Relaxed structures: Ge3SiO8

In Ge3SiO8, one Ge atom in 6 (site 2 of 2) was replaced by Al or In. All runs used one cell of 24 atoms, in which the atoms and the lattice relaxed.

Al substituting for Ge (site 2 of 2) in Ge3SiO8 (C2), 1 in 6, spin-polarized, relaxed in r2SCAN (VASP):
24
Lattice="0.0214 7.1514 -0.0026 -7.1295 -0.0215 -0.0151 3.5688 -3.5672 7.0089" pbc="T T T"
Si -3.537 5.864 0.012
O -1.253 3.262 0.342
O -4.778 6.856 0.35
O 0.255 1.347 1.294
O -3.231 4.989 1.347
Ge -5.839 -0.002 1.719
Ge -2.258 3.601 1.731
O -3.324 2.252 2.026
O 0.302 5.776 2.025
O -4.973 0.327 3.197
O -1.359 3.858 3.206
Ge -3.529 1.288 3.479
Ge 0.045 4.862 3.495
O -2.165 0.281 3.793
O 1.41 3.804 3.781
O -0.203 -1.331 4.935
O -3.752 2.219 4.95
Al -1.274 0.014 5.263
Ge 2.286 3.561 5.273
O -3.939 -2.196 5.657
O -0.339 1.385 5.75
O -2.286 -0.442 6.608
O 1.321 3.218 6.677
Si 3.546 -1.303 6.991

Al substituting for Ge (site 2 of 2) in Ge3SiO8 (C2), 1 in 6, spin-polarized, relaxed in PBEsol (VASP):
24
Lattice="0.0172 7.1831 0.0007 -7.1701 -0.0173 -0.0069 3.5831 -3.5819 7.0743" pbc="T T T"
Si -3.553 5.874 0.018
O -1.27 3.242 0.354
O -4.795 6.875 0.373
O 0.273 1.334 1.301
O -3.221 5.007 1.362
Ge -5.851 -0.006 1.742
Ge -2.251 3.612 1.755
O 0.312 5.804 2.045
O -3.349 2.283 2.063
O -4.997 0.342 3.229
O -1.354 3.879 3.232
Ge -3.565 1.327 3.526
Ge 0.038 4.91 3.532
O -2.197 0.319 3.847
O 1.403 3.84 3.82
O -0.227 -1.325 4.967
O -3.808 2.243 5.006
Al -1.308 0.011 5.325
Ge 2.266 3.587 5.32
O -3.974 -2.21 5.719
O -0.353 1.378 5.82
O -2.321 -0.444 6.673
O 1.312 3.236 6.736
Si 3.564 -1.328 7.058

In substituting for Ge (site 2 of 2) in Ge3SiO8 (C2), 1 in 6, spin-polarized, relaxed in r2SCAN (VASP):
24
Lattice="-0.008 7.2387 0.0624 -7.0927 0.0074 -0.0733 3.6236 -3.5607 7.1015" pbc="T T T"
Si -3.398 6.076 0.11
O -1.434 3.095 0.293
O -4.662 -0.24 0.468
O 0.212 1.254 1.268
O -3.049 5.151 1.407
Ge -5.814 -0.017 1.739
Ge -2.274 3.644 1.748
O -3.523 2.469 2.067
O 0.299 5.795 2.144
O -1.232 3.71 3.142
O -5.126 0.492 3.261
O -2.261 0.372 3.548
Ge -3.634 1.408 3.472
Ge 0.059 4.817 3.591
O 1.508 3.865 3.89
O -0.202 -1.579 5.007
O -3.708 2.278 5.01
In -1.146 0.197 5.218
Ge 2.361 3.66 5.4
O -3.719 -2.169 5.624
O -0.033 1.702 5.867
O -2.392 -0.261 6.882
O 1.489 3.503 6.899
Si 3.495 -1.381 7.1

In substituting for Ge (site 2 of 2) in Ge3SiO8 (C2), 1 in 6, spin-polarized, relaxed in PBEsol (VASP):
24
Lattice="0.0278 7.222 0.0346 -7.149 -0.028 -0.0235 3.5838 -3.5624 7.1802" pbc="T T T"
Si -0.106 2.194 0.015
Si -3.426 6.034 0.096
O -1.468 3.057 0.308
O -4.699 -0.216 0.493
O 0.154 1.221 1.298
O -3.075 5.122 1.41
Ge -5.857 -0.033 1.784
Ge -2.262 3.626 1.767
O -3.522 2.462 2.138
O 0.399 5.754 2.101
O -1.223 3.742 3.165
O -5.143 0.465 3.306
Ge -3.67 1.41 3.544
O -2.29 0.354 3.63
Ge 0.111 4.822 3.571
O 1.52 3.813 3.908
O -0.164 -1.552 5.018
O -3.757 2.233 5.105
In -1.302 0.082 5.392
Ge 2.345 3.646 5.446
O -3.83 -2.21 5.759
O -0.171 1.647 5.937
O 1.442 3.429 6.926
O -2.451 -0.338 7.027
